Crystal record: Ti8Si5C (I-4)

Ti8Si5C was built from Sc4C3 (I-43d) by replacing 83.3% of the C by Si in an ordered pattern, then replacing Sc by Ti.

Method
Our DFT code relaxed the cell in r2SCAN, with our DFT code's soft PAW datasets, plane waves to 500 eV, Gaussian smearing of 0.1 eV. A copy was also relaxed with the hybrid HSE06 (our DFT code) and PBEsol (our DFT code).

Computing times, on virtual CPUs of a shared AMD EPYC server
Method | k-points | One run
r2SCAN (our DFT code) | 6×6×6 | 88 s on 1 CPU
PBEsol (our DFT code) | 6×6×6 | 56 s on 1 CPU
MS-PBEl (VASP) | 6×6×6 | not given
r2SCAN+D3(BJ) (our DFT code) | 6×6×6 | 77 s on 2 CPUs
HSE06 (our DFT code) | 6×6×6 | 65 s on 8 CPUs
One run is the wall time to compute the 14-atom cell from scratch, at fixed geometry with those k-points, plus any analysis of its bands, orbitals and charges, which differs between methods.

The formation energy's elemental references include diamond-cubic C. HSE06 tends to make a metal's bands too wide and its moments too large, so a GGA is often nearer to measurement. The density of states is a broadened average over interpolated bands, and can be 20% or more from the value at the Fermi level itself.

Structure
The crystal is tetragonal (I-4). Its primitive cell in extended XYZ format, in Å:
14
Lattice="-3.821 3.6745 3.6745 3.821 -3.6745 3.6745 3.821 3.6745 -3.6745" pbc="T T T"
Si 3.809 1.768 1.005
Si 1.922 0.832 3.605
Si 3.809 -1.768 2.67
Si -1.899 2.842 3.744
Si 2.866 3.675 -1.837
C 0.955 3.675 1.837
Ti 5.086 2.075 -1.325
Ti 0.646 3.162 3.913
Ti 1.265 1.599 1.325
Ti 0.646 4.187 -0.238
Ti -1.372 4.987 2.362
Ti -0.539 0.524 4.199
Ti 2.449 -1.313 4.987
Ti 3.282 3.15 3.15

Properties
Property | r2SCAN | HSE06 | PBEsol
Formation energy (eV/atom) | −0.638 | −0.653 | −0.664
Volume per atom (Å³) | 14.74 | 14.53 | 14.39
Bulk modulus (GPa) | n/a | n/a | 146
Density of states within 0.4 eV of E_F (states/eV per atom) | 0.63 | 0.46 | 0.65
Shear modulus (GPa) | n/a | n/a | 78

It has no band gap in r2SCAN, and the states at the Fermi level are mainly Ti d. It has none in HSE06 either.

Stability
At 0 K, r2SCAN finds no imaginary vibration at the zone centre.